Relaxed structures: ZrAuGe2

One point defect at a time was put into ZrAuGe2: Zr vacancy; Ge-on-Au antisite. The perfect cell has 32 atoms. Its lattice was held, and the atoms relaxed.

ZrAuGe2 (P4/mmm), relaxed in r2SCAN:
{"group": "P4/mmm", "cell": {"a": 4.339, "c": 3.797}, "sites": [["Au", "1c", 0.5, 0.5, 0], ["Ge", "2e", 0, 0.5, 0.5], ["Zr", "1a", 0, 0, 0]]}

ZrAuGe2 (P4/mmm), relaxed in PBEsol:
{"group": "P4/mmm", "cell": {"a": 4.306, "c": 3.756}, "sites": [["Au", "1c", 0.5, 0.5, 0], ["Ge", "2e", 0, 0.5, 0.5], ["Zr", "1a", 0, 0, 0]]}

A neutral Zr vacancy in ZrAuGe2 (P4/mmm), 32-atom cell, relaxed in r2SCAN:
{"group": "I4/mmm", "cell": {"a": 8.677, "c": 15.187}, "sites": [["Au", "8f", 0.25, 0.25, 0.25], ["Au", "8h", 0.2439, 0.2439, 0], ["Ge", "16n", 0, 0.2376, 0.1174], ["Ge", "16n", 0, 0.2526, 0.3739], ["Zr", "2b", 0, 0, 0.5], ["Zr", "4c", 0, 0.5, 0], ["Zr", "4d", 0, 0.5, 0.25], ["Zr", "4e", 0, 0, 0.249]]}

A neutral Zr vacancy in ZrAuGe2 (P4/mmm), 32-atom cell, relaxed in PBEsol:
{"group": "I4/mmm", "cell": {"a": 8.612, "c": 15.026}, "sites": [["Au", "8f", 0.25, 0.25, 0.25], ["Au", "8h", 0.2462, 0.2462, 0], ["Ge", "16n", 0, 0.2384, 0.1174], ["Ge", "16n", 0, 0.2524, 0.3738], ["Zr", "2b", 0, 0, 0.5], ["Zr", "4c", 0, 0.5, 0], ["Zr", "4d", 0, 0.5, 0.25], ["Zr", "4e", 0, 0, 0.2489]]}

A neutral Ge-on-Au antisite in ZrAuGe2 (P4/mmm), 32-atom cell, relaxed in r2SCAN:
{"group": "I4/mmm", "cell": {"a": 8.677, "c": 15.187}, "sites": [["Au", "2b", 0, 0, 0.5], ["Au", "4c", 0, 0.5, 0], ["Au", "4d", 0, 0.5, 0.25], ["Au", "4e", 0, 0, 0.2529], ["Ge", "2a", 0, 0, 0], ["Ge", "16n", 0, 0.2448, 0.3801], ["Ge", "16n", 0, 0.2569, 0.131], ["Zr", "8f", 0.25, 0.25, 0.25], ["Zr", "8h", 0.2313, 0.2313, 0]]}

A neutral Ge-on-Au antisite in ZrAuGe2 (P4/mmm), 32-atom cell, relaxed in PBEsol:
{"group": "I4/mmm", "cell": {"a": 8.612, "c": 15.026}, "sites": [["Au", "2a", 0, 0, 0], ["Au", "4c", 0, 0.5, 0], ["Au", "4d", 0, 0.5, 0.25], ["Au", "4e", 0, 0, 0.2475], ["Ge", "2b", 0, 0, 0.5], ["Ge", "16n", 0, 0.2461, 0.1203], ["Ge", "16n", 0, 0.2564, 0.3693], ["Zr", "8f", 0.25, 0.25, 0.25], ["Zr", "8h", 0.2331, 0.2331, 0.5]]}
